Crystal record: TaTiW4Mo2 (P-4m2)

This crystal was derived from TaNbW4Mo2 (P-4m2) by replacing Nb by Ti.

Method
The geometry is from r2SCAN (500 eV cutoff) under symmetry constraints. Values from PBEsol follow a separate relaxation.

Computing times, on virtual CPUs of a shared Intel Xeon server
Method | k-points | One run
r2SCAN | 8×8×6 | 2.7 min on 2 CPUs
PBEsol | 8×8×6 | 4.2 min on 1 CPU
r2SCAN+D3(BJ) | 8×8×6 | 3 min on 1 CPU
HSE06 | 7×7×5 | 4.3 min on 4 CPUs
One run is the wall time to compute the 8-atom cell from scratch, at fixed geometry with those k-points, plus any analysis of its bands, orbitals and charges, which differs between methods.

The resistivity is only the part that phonons cause in a perfect, ordered crystal, by the Boltzmann equation with harmonic phonons and no thermal expansion. In tests, half of 74 compounds measured 1.1 to 2 times r2SCAN's value, or 1.2 to 2.1 times PBEsol's, in part from their defects. A quarter measured more, carbides often several times as much, and a few about a third less than was computed. Spin-orbit coupling is left out, and can matter with Ta or W: in tests with Ta, W, Re, Ir and Pt, leaving it out put the resistivity 4 to 36% low. The mean over directions is the inverse of the mean conductivity, and is near a polycrystal's value.

Properties
Method | Formation energy (eV/atom) | Volume per atom (Å³) | Resistivity from phonons at 300 K (mean over directions), in μΩ cm | Bulk modulus (GPa)
r2SCAN | −0.104 | 15.97 | 5.20 | n/a
PBEsol | −0.116 | 15.70 | 4.74 | 271

It has no band gap in r2SCAN. It has none in HSE06 either. The machine-learned potential PET-MAD-S 1.6 disagrees on the bulk modulus, giving 203 GPa.

Stability
At 0 K, r2SCAN finds no imaginary vibration in a supercell of 144 atoms.

Structure
The crystal is tetragonal (P-4m2). Its primitive cell in JSON:
{"lattice_angstrom": [[4.4866, 0.0, 0.0], [0.0, 4.4866, 0.0], [0.0, 0.0, 6.3485]], "species": ["Ti", "Mo", "Mo", "Ta", "W", "W", "W", "W"], "fractional": [[0.5, 0.5, 0.5], [0.0, 0.5, 0.7485], [0.5, 0.0, 0.2515], [0.0, 0.0, 0.0], [0.5, 0.5, 0.0], [0.0, 0.0, 0.5], [0.0, 0.5, 0.2511], [0.5, 0.0, 0.7489]]}